Relaxed structures: Mo4S5Se2Te

Sheets with different numbers of (100) layers were taken from layered Mo4S5Se2Te, stacked as in the bulk. Indices refer to the conventional cell of the ordered crystal (Pm). Each sheet stands free in vacuum, and its atoms and in-plane lattice relaxed.

Mo4S5Se2Te (Pm), relaxed in HSE06+D3 (VASP):
{"group": "Pm", "cell": {"a": 6.778, "b": 3.213, "c": 11.076, "beta": 105.98}, "sites": [["Mo", "1a", 0.0099, 0, 0.5017], ["Mo", "1a", 0.9999, 0, 0.9998], ["Mo", "1b", 0.0099, 0.5, 0.2574], ["Mo", "1b", 0.9993, 0.5, 0.7441], ["S", "1a", 0.2379, 0, 0.7071], ["S", "1a", 0.7678, 0, 0.6208], ["S", "1b", 0.2256, 0.5, 0.9517], ["S", "1b", 0.2466, 0.5, 0.4613], ["S", "1b", 0.7751, 0.5, 0.382], ["Se", "1a", 0.2628, 0, 0.2107], ["Se", "1a", 0.7519, 0, 0.1317], ["Te", "1b", 0.7052, 0.5, 0.8636]]}

Mo4S5Se2Te (Pm), relaxed in rVV10 (our DFT code):
{"group": "Pm", "cell": {"a": 6.773, "b": 3.302, "c": 11.384, "beta": 106.55}, "sites": [["Mo", "1a", 0.0016, 0, 0.0002], ["Mo", "1a", 0.0091, 0, 0.5014], ["Mo", "1b", 0.0108, 0.5, 0.2582], ["Mo", "1b", 0.9985, 0.5, 0.7433], ["S", "1a", 0.2415, 0, 0.7073], ["S", "1a", 0.7616, 0, 0.6194], ["S", "1b", 0.2305, 0.5, 0.9522], ["S", "1b", 0.252, 0.5, 0.4631], ["S", "1b", 0.7694, 0.5, 0.3806], ["Se", "1a", 0.2707, 0, 0.213], ["Se", "1a", 0.747, 0, 0.1306], ["Te", "1b", 0.6992, 0.5, 0.8627]]}

Mo4S5Se2Te (Pm), relaxed in r2SCAN+D3(BJ) (our DFT code):
{"group": "Pm", "cell": {"a": 6.733, "b": 3.25, "c": 11.212, "beta": 106.39}, "sites": [["Mo", "1a", 0.0011, 0, 0.0002], ["Mo", "1a", 0.0091, 0, 0.5015], ["Mo", "1b", 0.0102, 0.5, 0.2578], ["Mo", "1b", 0.999, 0.5, 0.7436], ["S", "1a", 0.2399, 0, 0.7071], ["S", "1a", 0.7641, 0, 0.62], ["S", "1b", 0.2285, 0.5, 0.952], ["S", "1b", 0.2495, 0.5, 0.4624], ["S", "1b", 0.7715, 0.5, 0.381], ["Se", "1a", 0.2665, 0, 0.2122], ["Se", "1a", 0.7499, 0, 0.131], ["Te", "1b", 0.7028, 0.5, 0.8632]]}

Mo4S5Se2Te (Pm), relaxed in r2SCAN+D3(BJ)-ATM+SOC (our DFT code):
{"group": "Pm", "cell": {"a": 6.809, "b": 3.254, "c": 11.225, "beta": 106.2}, "sites": [["Mo", "1a", 0.0003, 0, 0], ["Mo", "1a", 0.0097, 0, 0.5016], ["Mo", "1b", 0.0103, 0.5, 0.2579], ["Mo", "1b", 0.9989, 0.5, 0.7436], ["S", "1a", 0.2374, 0, 0.707], ["S", "1a", 0.7674, 0, 0.6204], ["S", "1b", 0.225, 0.5, 0.9515], ["S", "1b", 0.2468, 0.5, 0.4619], ["S", "1b", 0.775, 0.5, 0.3817], ["Se", "1a", 0.2631, 0, 0.2112], ["Se", "1a", 0.7529, 0, 0.1318], ["Te", "1b", 0.7052, 0.5, 0.8635]]}

A sheet of Mo4S5Se2Te (Pm), 1 layer, relaxed in HSE06+D3 (VASP):
12
Lattice="11.0726 0 0 0 3.2131 0 0 0 16.7104" pbc="T T F"
Se 1.821 0 6.547
S 4.645 1.607 6.634
S 7.407 0 6.692
S 10.121 1.607 6.807
Mo 5.541 0 8.172
Mo 2.829 1.607 8.186
Mo 11.068 0 8.285
Mo 8.241 1.607 8.267
S 4.654 1.607 9.703
S 7.295 0 9.764
Se 1.938 0 9.879
Te 10.101 1.607 10.209

A sheet of Mo4S5Se2Te (Pm), 1 layer, relaxed in rVV10 (our DFT code):
12
Lattice="11.3552 0 0 0 3.2952 0 0 0 16.7104" pbc="T T F"
Se 1.868 0 6.509
S 4.767 1.648 6.603
S 7.596 0 6.664
S 10.377 1.648 6.788
Mo 5.683 0 8.168
Mo 2.906 1.648 8.181
Mo 11.35 0 8.286
Mo 8.448 1.648 8.269
S 4.774 1.648 9.726
S 7.48 0 9.79
Se 1.989 0 9.908
Te 10.358 1.648 10.254

A sheet of Mo4S5Se2Te (Pm), 1 layer, relaxed in r2SCAN+D3(BJ) (our DFT code):
12
Lattice="11.2071 0 0 0 3.25 0 0 0 16.7104" pbc="T T F"
Se 1.844 0 6.542
S 4.704 1.625 6.626
S 7.496 0 6.687
S 10.242 1.625 6.808
Mo 5.609 0 8.17
Mo 2.867 1.625 8.183
Mo 11.203 0 8.286
Mo 8.339 1.625 8.269
S 4.71 1.625 9.706
S 7.382 0 9.769
Se 1.963 0 9.878
Te 10.224 1.625 10.218

A sheet of Mo4S5Se2Te (Pm), 1 layer, relaxed in r2SCAN+D3(BJ)-ATM+SOC (our DFT code):
12
Lattice="11.2108 0 0 0 3.2513 0 0 0 16.7104" pbc="T T F"
Se 1.845 0 6.543
S 4.705 1.626 6.627
S 7.498 0 6.687
S 10.245 1.626 6.809
Mo 5.611 0 8.17
Mo 2.868 1.626 8.184
Mo 11.207 0 8.286
Mo 8.341 1.626 8.269
S 4.712 1.626 9.706
S 7.384 0 9.768
Se 1.963 0 9.878
Te 10.227 1.626 10.218

A sheet of Mo4S5Se2Te (Pm), 2 layers, relaxed in HSE06+D3 (VASP):
24
Lattice="11.0728 0 0 0 3.2122 0 0 0 23.2024" pbc="T T F"
Se 1.831 0 6.5
S 7.395 0 6.649
S 4.646 1.606 6.603
S 10.112 1.606 6.744
Mo 5.54 0 8.142
Mo 2.828 1.606 8.148
Mo 11.065 0 8.22
Mo 8.237 1.606 8.216
S 7.303 0 9.723
S 4.65 1.606 9.672
Se 1.921 0 9.831
Te 10.104 1.606 10.138
Se 3.707 0 13.078
S 9.277 0 13.245
S 6.525 1.606 13.173
S 0.927 1.606 13.342
Mo 7.416 0 14.717
Mo 4.709 1.606 14.721
Mo 1.877 0 14.816
Mo 10.12 1.606 14.809
S 6.527 1.606 16.246
S 9.174 0 16.307
Se 3.816 0 16.412
Te 0.913 1.606 16.741

A sheet of Mo4S5Se2Te (Pm), 2 layers, relaxed in rVV10 (our DFT code):
24
Lattice="11.367 0 0 0 3.2981 0 0 0 23.2024" pbc="T T F"
Se 1.889 0 6.49
S 4.776 1.649 6.61
S 7.585 0 6.65
S 10.376 1.649 6.743
Mo 5.688 0 8.175
Mo 11.36 0 8.236
Mo 2.911 1.649 8.177
Mo 8.451 1.649 8.243
S 4.776 1.649 9.735
S 7.5 0 9.782
Se 1.969 0 9.889
Te 10.377 1.649 10.195
Se 3.806 0 13.004
S 6.703 1.649 13.108
S 9.519 0 13.198
S 0.947 1.649 13.294
Mo 7.609 0 14.688
Mo 4.838 1.649 14.682
Mo 1.927 0 14.786
Mo 10.384 1.649 14.79
S 6.696 1.649 16.24
S 9.413 0 16.31
Se 3.919 0 16.407
Te 0.94 1.649 16.758

A sheet of Mo4S5Se2Te (Pm), 2 layers, relaxed in r2SCAN+D3(BJ) (our DFT code):
24
Lattice="11.2083 0 0 0 3.2501 0 0 0 23.2024" pbc="T T F"
Se 1.861 0 6.536
S 4.706 1.625 6.644
S 7.48 0 6.685
S 10.232 1.625 6.778
Mo 5.608 0 8.188
Mo 2.866 1.625 8.191
Mo 11.203 0 8.252
Mo 8.334 1.625 8.256
S 4.707 1.625 9.725
S 7.395 0 9.772
Se 1.941 0 9.872
Te 10.232 1.625 10.175
Se 3.754 0 13.03
S 6.608 1.625 13.123
S 9.387 0 13.205
S 0.936 1.625 13.301
Mo 7.504 0 14.677
Mo 4.769 1.625 14.675
Mo 1.902 0 14.774
Mo 10.241 1.625 14.773
S 6.604 1.625 16.209
S 9.284 0 16.274
Se 3.863 0 16.368
Te 0.927 1.625 16.709

A sheet of Mo4S5Se2Te (Pm), 2 layers, relaxed in r2SCAN+D3(BJ)-ATM+SOC (our DFT code):
24
Lattice="11.217 0 0 0 3.2525 0 0 0 23.2024" pbc="T T F"
Se 1.86 0 6.505
S 4.71 1.626 6.61
S 7.488 0 6.653
S 10.242 1.626 6.751
Mo 5.612 0 8.153
Mo 11.212 0 8.225
Mo 2.869 1.626 8.157
Mo 8.341 1.626 8.225
S 7.399 0 9.739
S 4.711 1.626 9.69
Se 1.946 0 9.84
Te 10.238 1.626 10.15
Se 3.756 0 13.062
S 9.394 0 13.234
S 6.613 1.626 13.155
S 0.936 1.626 13.333
Mo 7.51 0 14.708
Mo 4.773 1.626 14.707
Mo 1.902 0 14.807
Mo 10.248 1.626 14.804
S 6.61 1.626 16.24
S 9.291 0 16.304
Se 3.866 0 16.4
Te 0.926 1.626 16.741

A sheet of Mo4S5Se2Te (Pm), 3 layers, relaxed in HSE06+D3 (VASP):
36
Lattice="11.0716 0 0 0 3.2122 0 0 0 29.6943" pbc="T T F"
Se 1.824 0 6.427
S 4.639 1.606 6.53
S 7.388 0 6.576
S 10.105 1.606 6.673
Mo 5.533 0 8.068
Mo 11.058 0 8.149
Mo 2.821 1.606 8.075
Mo 8.23 1.606 8.144
S 4.644 1.606 9.599
S 7.295 0 9.65
Se 1.916 0 9.759
Te 10.097 1.606 10.068
Se 3.718 0 13.032
S 6.528 1.606 13.141
S 9.268 0 13.2
S 0.922 1.606 13.281
Mo 7.416 0 14.686
Mo 4.71 1.606 14.683
Mo 1.878 0 14.753
Mo 10.118 1.606 14.759
S 6.526 1.606 16.214
S 9.184 0 16.265
Se 3.804 0 16.365
Te 0.92 1.606 16.673
Se 5.584 0 19.643
S 8.402 1.606 19.737
S 0.083 0 19.807
S 2.806 1.606 19.906
Mo 9.293 0 21.281
Mo 6.586 1.606 21.285
Mo 3.755 0 21.38
Mo 0.926 1.606 21.372
S 8.405 1.606 22.81
S 11.051 0 22.87
Se 5.694 0 22.977
Te 2.791 1.606 23.306

A sheet of Mo4S5Se2Te (Pm), 3 layers, relaxed in rVV10 (our DFT code):
36
Lattice="11.3714 0 0 0 3.2992 0 0 0 29.6943" pbc="T T F"
Se 1.885 0 6.481
S 7.584 0 6.64
S 4.773 1.65 6.599
S 10.375 1.65 6.734
Mo 5.686 0 8.164
Mo 11.36 0 8.227
Mo 2.908 1.65 8.167
Mo 8.449 1.65 8.232
S 4.774 1.65 9.724
S 7.497 0 9.771
Se 1.966 0 9.879
Te 10.376 1.65 10.184
Se 3.829 0 12.985
S 6.713 1.65 13.114
S 9.509 0 13.184
S 0.94 1.65 13.252
Mo 1.931 0 14.739
Mo 7.615 0 14.694
Mo 4.845 1.65 14.678
Mo 10.386 1.65 14.764
S 6.7 1.65 16.249
S 9.432 0 16.302
Se 3.903 0 16.39
Te 0.953 1.65 16.701
Se 5.735 0 19.507
S 8.632 1.65 19.611
S 0.078 0 19.699
S 2.875 1.65 19.797
Mo 9.539 0 21.19
Mo 6.767 1.65 21.185
Mo 3.855 0 21.289
Mo 0.944 1.65 21.291
S 8.626 1.65 22.742
S 11.344 0 22.811
Se 5.847 0 22.91
Te 2.867 1.65 23.259

A sheet of Mo4S5Se2Te (Pm), 3 layers, relaxed in r2SCAN+D3(BJ) (our DFT code):
36
Lattice="11.2084 0 0 0 3.2497 0 0 0 29.6943" pbc="T T F"
Se 1.853 0 6.539
S 4.699 1.625 6.645
S 7.472 0 6.686
S 10.225 1.625 6.781
Mo 5.6 0 8.19
Mo 2.859 1.625 8.193
Mo 11.196 0 8.256
Mo 8.326 1.625 8.258
S 4.7 1.625 9.727
S 7.387 0 9.774
Se 1.935 0 9.875
Te 10.223 1.625 10.178
Se 3.774 0 13.024
S 6.613 1.625 13.139
S 9.374 0 13.203
S 0.93 1.625 13.273
Mo 1.904 0 14.742
Mo 7.506 0 14.695
Mo 4.772 1.625 14.683
Mo 10.239 1.625 14.762
S 6.604 1.625 16.228
S 9.299 0 16.277
Se 3.846 0 16.363
Te 0.937 1.625 16.667
Se 5.657 0 19.519
S 8.51 1.625 19.611
S 0.081 0 19.693
S 2.839 1.625 19.79
Mo 9.407 0 21.165
Mo 6.671 1.625 21.165
Mo 3.804 0 21.264
Mo 0.935 1.625 21.262
S 8.507 1.625 22.698
S 11.186 0 22.762
Se 5.766 0 22.858
Te 2.828 1.625 23.198

A sheet of Mo4S5Se2Te (Pm), 3 layers, relaxed in r2SCAN+D3(BJ)-ATM+SOC (our DFT code):
36
Lattice="11.219 0 0 0 3.2531 0 0 0 29.6943" pbc="T T F"
Se 1.856 0 6.457
S 7.486 0 6.605
S 4.706 1.627 6.56
S 10.24 1.627 6.704
Mo 5.61 0 8.104
Mo 2.866 1.627 8.109
Mo 11.21 0 8.179
Mo 8.338 1.627 8.177
S 4.709 1.627 9.641
S 7.395 0 9.69
Se 1.943 0 9.793
Te 10.235 1.627 10.103
Se 3.772 0 13.024
S 6.618 1.627 13.136
S 9.385 0 13.199
S 0.93 1.627 13.277
Mo 1.904 0 14.748
Mo 7.513 0 14.689
Mo 4.775 1.627 14.681
Mo 10.248 1.627 14.761
S 6.61 1.627 16.222
S 9.304 0 16.274
Se 3.852 0 16.364
Te 0.934 1.627 16.675
Se 5.658 0 19.603
S 8.515 1.627 19.695
S 0.079 0 19.773
S 2.838 1.627 19.874
Mo 9.414 0 21.247
Mo 6.675 1.627 21.248
Mo 3.805 0 21.347
Mo 0.933 1.627 21.343
S 11.194 0 22.843
S 8.513 1.627 22.779
Se 5.769 0 22.94
Te 2.827 1.627 23.281
